Relaxed structures: ZrTi4NbN6

One point defect at a time was put into ZrTi4NbN6: N vacancy (site 3 of 6); Ti vacancy (site 3 of 4). The perfect cell has 48 atoms. Its lattice was held, and the atoms relaxed.

ZrTi4NbN6 (P3m1), relaxed in r2SCAN+SOC:
{"group": "P3m1", "cell": {"a": 3.051, "c": 15.058}, "sites": [["N", "1a", 0, 0, 0.0927], ["N", "1a", 0, 0, 0.5711], ["N", "1b", "1/3", "2/3", 0.4116], ["N", "1b", "1/3", "2/3", 0.9155], ["N", "1c", "2/3", "1/3", 0.251], ["N", "1c", "2/3", "1/3", 0.758], ["Nb", "1c", "2/3", "1/3", 0.0039], ["Ti", "1a", 0, 0, 0.3319], ["Ti", "1a", 0, 0, 0.8373], ["Ti", "1b", "1/3", "2/3", 0.1705], ["Ti", "1c", "2/3", "1/3", 0.4921], ["Zr", "1b", "1/3", "2/3", 0.6644]]}

A neutral N vacancy (site 3 of 6) in ZrTi4NbN6 (P3m1), 48-atom cell, relaxed in r2SCAN (doubtful: the cells may differ in a second way, such as a distortion that only some of them made, so their differences needn't come from the stated change):
{"group": "P3m1", "cell": {"a": 6.102, "c": 15.052}, "sites": [["N", "1a", 0, 0, 0.8999], ["N", "1b", "1/3", "2/3", 0.2426], ["N", "1b", "1/3", "2/3", 0.7494], ["N", "1c", "2/3", "1/3", 0.08], ["N", "1c", "2/3", "1/3", 0.5879], ["N", "3d", 0.0005, 0.5002, 0.4295], ["N", "3d", 0.1651, 0.3301, 0.5872], ["N", "3d", 0.1679, 0.3358, 0.0863], ["N", "3d", 0.3341, 0.167, 0.7485], ["N", "3d", 0.3362, 0.1681, 0.2419], ["N", "3d", 0.5023, 0.0045, 0.9091], ["Nb", "1b", "1/3", "2/3", 0.9956], ["Nb", "3d", 0.3098, 0.1549, 0.9955], ["Ti", "1a", 0, 0, 0.164], ["Ti", "1a", 0, 0, 0.6687], ["Ti", "1b", "1/3", "2/3", 0.5071], ["Ti", "1c", "2/3", "1/3", 0.8279], ["Ti", "3d", 0.0047, 0.5024, 0.6671], ["Ti", "3d", 0.1676, 0.3352, 0.8291], ["Ti", "3d", 0.3457, 0.1729, 0.5106], ["Ti", "3d", 0.5006, 0.0011, 0.1638], ["Zr", "1c", "2/3", "1/3", 0.3369], ["Zr", "3d", 0.1677, 0.3354, 0.3352]]}

A neutral N vacancy (site 3 of 6) in ZrTi4NbN6 (P3m1), 48-atom cell, relaxed in PBEsol (doubtful: the cells may differ in a second way, such as a distortion that only some of them made, so their differences needn't come from the stated change):
{"group": "P3m1", "cell": {"a": 6.062, "c": 14.944}, "sites": [["N", "1a", 0, 0, 0.9022], ["N", "1b", "1/3", "2/3", 0.2425], ["N", "1b", "1/3", "2/3", 0.7494], ["N", "1c", "2/3", "1/3", 0.0801], ["N", "1c", "2/3", "1/3", 0.5882], ["N", "3d", 0.0003, 0.5002, 0.4294], ["N", "3d", 0.1651, 0.3302, 0.5872], ["N", "3d", 0.1677, 0.3353, 0.0854], ["N", "3d", 0.3336, 0.1668, 0.7488], ["N", "3d", 0.3351, 0.1675, 0.2419], ["N", "3d", 0.5018, 0.0036, 0.909], ["Nb", "1b", "1/3", "2/3", 0.9959], ["Nb", "3d", 0.316, 0.158, 0.9953], ["Ti", "1a", 0, 0, 0.1633], ["Ti", "1a", 0, 0, 0.6684], ["Ti", "1b", "1/3", "2/3", 0.5072], ["Ti", "1c", "2/3", "1/3", 0.8279], ["Ti", "3d", 0.0042, 0.5021, 0.6674], ["Ti", "3d", 0.1671, 0.3341, 0.8295], ["Ti", "3d", 0.3465, 0.1733, 0.5109], ["Ti", "3d", 0.5006, 0.0012, 0.1636], ["Zr", "1c", "2/3", "1/3", 0.3367], ["Zr", "3d", 0.1683, 0.3367, 0.3346]]}

A neutral N vacancy (site 3 of 6) in ZrTi4NbN6 (P3m1), 48-atom cell, relaxed in r2SCAN+SOC (doubtful: the cells may differ in a second way, such as a distortion that only some of them made, so their differences needn't come from the stated change):
{"group": "P3m1", "cell": {"a": 6.101, "c": 15.058}, "sites": [["N", "1a", 0, 0, 0.8999], ["N", "1b", "1/3", "2/3", 0.2426], ["N", "1b", "1/3", "2/3", 0.7494], ["N", "1c", "2/3", "1/3", 0.0801], ["N", "1c", "2/3", "1/3", 0.5879], ["N", "3d", 0.0005, 0.5002, 0.4295], ["N", "3d", 0.1651, 0.3302, 0.5871], ["N", "3d", 0.1679, 0.3359, 0.0863], ["N", "3d", 0.3341, 0.1671, 0.7485], ["N", "3d", 0.3362, 0.1681, 0.2419], ["N", "3d", 0.5023, 0.0046, 0.9091], ["Nb", "1b", "1/3", "2/3", 0.9956], ["Nb", "3d", 0.3098, 0.1549, 0.9955], ["Ti", "1a", 0, 0, 0.164], ["Ti", "1a", 0, 0, 0.6687], ["Ti", "1b", "1/3", "2/3", 0.5071], ["Ti", "1c", "2/3", "1/3", 0.8279], ["Ti", "3d", 0.0048, 0.5024, 0.6671], ["Ti", "3d", 0.1676, 0.3352, 0.8291], ["Ti", "3d", 0.3457, 0.1729, 0.5106], ["Ti", "3d", 0.5006, 0.0011, 0.1638], ["Zr", "1c", "2/3", "1/3", 0.3369], ["Zr", "3d", 0.1677, 0.3354, 0.3352]]}

A neutral Ti vacancy (site 3 of 4) in ZrTi4NbN6 (P3m1), 48-atom cell, relaxed in r2SCAN (doubtful: the cells may differ in a second way, such as a distortion that only some of them made, so their differences needn't come from the stated change):
{"group": "P3m1", "cell": {"a": 6.102, "c": 15.052}, "sites": [["N", "1a", 0, 0, 0.4309], ["N", "1a", 0, 0, 0.8996], ["N", "1b", "1/3", "2/3", 0.2433], ["N", "1b", "1/3", "2/3", 0.7486], ["N", "1c", "2/3", "1/3", 0.0795], ["N", "1c", "2/3", "1/3", 0.5886], ["N", "3d", 0.0005, 0.5002, 0.9087], ["N", "3d", 0.1681, 0.3361, 0.0866], ["N", "3d", 0.1734, 0.3468, 0.5857], ["N", "3d", 0.3354, 0.1677, 0.242], ["N", "3d", 0.3482, 0.1741, 0.7513], ["N", "3d", 0.5008, 0.0016, 0.4296], ["Nb", "1b", "1/3", "2/3", 0.9937], ["Nb", "3d", 0.3102, 0.1551, 0.9956], ["Ti", "1a", 0, 0, 0.1645], ["Ti", "1b", "1/3", "2/3", 0.5032], ["Ti", "1c", "2/3", "1/3", 0.8363], ["Ti", "3d", 0.0001, 0.5001, 0.1634], ["Ti", "3d", 0.0005, 0.5002, 0.6677], ["Ti", "3d", 0.1617, 0.3234, 0.822], ["Ti", "3d", 0.3231, 0.1616, 0.5134], ["Zr", "1c", "2/3", "1/3", 0.3376], ["Zr", "3d", 0.1658, 0.3315, 0.3359]]}

A neutral Ti vacancy (site 3 of 4) in ZrTi4NbN6 (P3m1), 48-atom cell, relaxed in PBEsol (doubtful: the cells may differ in a second way, such as a distortion that only some of them made, so their differences needn't come from the stated change):
{"group": "P3m1", "cell": {"a": 6.062, "c": 14.944}, "sites": [["N", "1a", 0, 0, 0.4307], ["N", "1a", 0, 0, 0.906], ["N", "1b", "1/3", "2/3", 0.2423], ["N", "1b", "1/3", "2/3", 0.7483], ["N", "1c", "2/3", "1/3", 0.0833], ["N", "1c", "2/3", "1/3", 0.5889], ["N", "3d", 0.0053, 0.5027, 0.9071], ["N", "3d", 0.1671, 0.3341, 0.0843], ["N", "3d", 0.1728, 0.3455, 0.5863], ["N", "3d", 0.3334, 0.1667, 0.2418], ["N", "3d", 0.346, 0.173, 0.7513], ["N", "3d", 0.5011, 0.0023, 0.4298], ["Nb", "1b", "1/3", "2/3", 0.9943], ["Nb", "3d", 0.3314, 0.1657, 0.9956], ["Ti", "1a", 0, 0, 0.1631], ["Ti", "1b", "1/3", "2/3", 0.5038], ["Ti", "1c", "2/3", "1/3", 0.8361], ["Ti", "3d", 0, 0.5, 0.6683], ["Ti", "3d", 0.1618, 0.3236, 0.8234], ["Ti", "3d", 0.325, 0.1625, 0.5127], ["Ti", "3d", 0.5004, 0.0007, 0.1628], ["Zr", "1c", "2/3", "1/3", 0.337], ["Zr", "3d", 0.1664, 0.3328, 0.336]]}

A neutral Ti vacancy (site 3 of 4) in ZrTi4NbN6 (P3m1), 48-atom cell, relaxed in r2SCAN+SOC (doubtful: the cells may differ in a second way, such as a distortion that only some of them made, so their differences needn't come from the stated change):
{"group": "P3m1", "cell": {"a": 6.101, "c": 15.058}, "sites": [["N", "1a", 0, 0, 0.4309], ["N", "1a", 0, 0, 0.8996], ["N", "1b", "1/3", "2/3", 0.2433], ["N", "1b", "1/3", "2/3", 0.7485], ["N", "1c", "2/3", "1/3", 0.0795], ["N", "1c", "2/3", "1/3", 0.5886], ["N", "3d", 0.0005, 0.5003, 0.9087], ["N", "3d", 0.1681, 0.3361, 0.0866], ["N", "3d", 0.1734, 0.3468, 0.5857], ["N", "3d", 0.3354, 0.1677, 0.242], ["N", "3d", 0.3482, 0.1741, 0.7513], ["N", "3d", 0.5008, 0.0016, 0.4296], ["Nb", "1b", "1/3", "2/3", 0.9937], ["Nb", "3d", 0.3103, 0.1551, 0.9956], ["Ti", "1a", 0, 0, 0.1645], ["Ti", "1b", "1/3", "2/3", 0.5032], ["Ti", "1c", "2/3", "1/3", 0.8363], ["Ti", "3d", 0.0001, 0.5001, 0.1634], ["Ti", "3d", 0.0005, 0.5002, 0.6677], ["Ti", "3d", 0.1617, 0.3234, 0.822], ["Ti", "3d", 0.3231, 0.1616, 0.5134], ["Zr", "1c", "2/3", "1/3", 0.3376], ["Zr", "3d", 0.1658, 0.3315, 0.3359]]}
